Relaxed structures: YSc3In2N6

One point defect at a time was put into YSc3In2N6: Sc vacancy (site 3 of 3); Sc-on-In antisite (site 2 of 2). The perfect cell has 24 atoms. Its lattice was held, and the atoms relaxed.

A neutral Sc vacancy (site 3 of 3) in YSc3In2N6 (Pmm2), 24-atom cell, spin-polarized, relaxed in PBEsol (VASP):
23
Lattice="-3.2641 4.6194 0 -3.2641 -4.6194 0 3.2641 0 9.7081" pbc="T T T"
Y -3.264 0 0.061
Y 0 0 0.061
N -4.896 -0.183 1.656
N -1.632 0.183 1.656
Sc -1.632 2.31 1.746
In -3.264 0 3.221
In 0 0 3.221
N -3.373 -2.31 3.399
N -3.156 2.31 3.399
Sc -1.632 -2.31 4.714
N -1.632 -0.023 4.945
N 1.632 0.023 4.945
Sc -1.632 2.31 4.895
N -0.009 -2.31 6.374
Sc -3.264 0 6.417
Sc 0 0 6.417
N 0.009 2.31 6.374
In -1.632 -2.31 7.973
N -1.632 0.047 7.977
N 1.632 -0.047 7.977
In -1.632 2.31 8.128
N -0.138 -2.31 9.629
N 0.138 2.31 9.629

A neutral Sc-on-In antisite (site 2 of 2) in YSc3In2N6 (Pmm2), 24-atom cell, relaxed in PBEsol (VASP):
24
Lattice="-3.2641 4.6194 0 -3.2641 -4.6194 0 3.2641 0 9.7081" pbc="T T T"
N -3.264 -2.301 0.129
N -3.264 2.301 0.129
Sc -1.632 -2.31 1.687
N -4.936 0 1.676
N -1.592 0 1.676
Sc -1.632 2.31 1.687
N -3.264 -2.395 3.264
In -3.264 0 3.255
Sc 0 0 3.258
N -3.264 2.395 3.264
Sc -1.632 -2.31 4.853
N -1.6 0 4.906
N 1.6 0 4.906
Sc -1.632 2.31 4.853
N 0 -2.325 6.368
Sc -3.264 0 6.395
Sc 0 0 6.402
N 0 2.325 6.368
In -1.632 -2.31 8.041
N -1.63 0 7.975
N 1.63 0 7.975
In -1.632 2.31 8.041
Y -3.264 0 9.692
Y 0 0 9.698
